Relaxed structures: In2GeSiO7

In In2GeSiO7, every In atom was replaced by Al, Sc or Ga. Each began in the structure of In2GeSiO7, and the atoms and the lattice relaxed within its symmetry.

Al2GeSiO7 (Cm), relaxed in PBEsol:
{"group": "Cm", "cell": {"a": 6.35, "b": 7.835, "c": 4.924, "beta": 109.55}, "sites": [["Al", "4b", 0.4596, 0.1908, 0.0375], ["Ge", "2a", 0.2549, 0, 0.4149], ["O", "2a", 0.0575, 0.5, 0.3132], ["O", "2a", 0.4116, 0, 0.7935], ["O", "2a", 0.4757, 0.5, 0.405], ["O", "4b", 0.2269, 0.1888, 0.1924], ["O", "4b", 0.311, 0.329, 0.7635], ["Si", "2a", 0.3051, 0.5, 0.5867]]}

Sc2GeSiO7 (Cm), relaxed in PBEsol:
{"group": "Cm", "cell": {"a": 6.463, "b": 8.605, "c": 4.821, "beta": 102.37}, "sites": [["Ge", "2a", 0.2418, 0, 0.4036], ["O", "2a", 0.0842, 0.5, 0.2976], ["O", "2a", 0.3967, 0, 0.7499], ["O", "2a", 0.486, 0.5, 0.4703], ["O", "4b", 0.2421, 0.1715, 0.206], ["O", "4b", 0.2675, 0.3435, 0.7876], ["Sc", "4b", 0.4997, 0.1915, 0.9998], ["Si", "2a", 0.2727, 0.5, 0.5918]]}

Ga2GeSiO7 (Cm), relaxed in PBEsol:
{"group": "Cm", "cell": {"a": 6.161, "b": 8.238, "c": 4.842, "beta": 103.92}, "sites": [["Ga", "4b", 0.4894, 0.1928, 0.0058], ["Ge", "2a", 0.2593, 0, 0.4028], ["O", "2a", 0.0647, 0.5, 0.3116], ["O", "2a", 0.3977, 0, 0.7757], ["O", "2a", 0.4824, 0.5, 0.4358], ["O", "4b", 0.2396, 0.1844, 0.2022], ["O", "4b", 0.2767, 0.3363, 0.7818], ["Si", "2a", 0.2845, 0.5, 0.5946]]}

Ga2GeSiO7 (Cm), held on the lattice of In2GeSiO7, relaxed in PBEsol:
{"group": "Cm", "cell": {"a": 6.59, "b": 8.767, "c": 4.846, "beta": 101.96}, "sites": [["Ga", "4b", 0.4799, 0.1924, 0.0046], ["Ge", "2a", 0.2466, 0, 0.4022], ["O", "2a", 0.0792, 0.5, 0.3092], ["O", "2a", 0.4002, 0, 0.7655], ["O", "2a", 0.489, 0.5, 0.4557], ["O", "4b", 0.2348, 0.1738, 0.1927], ["O", "4b", 0.285, 0.3423, 0.7886], ["Si", "2a", 0.2856, 0.5, 0.5955]]}
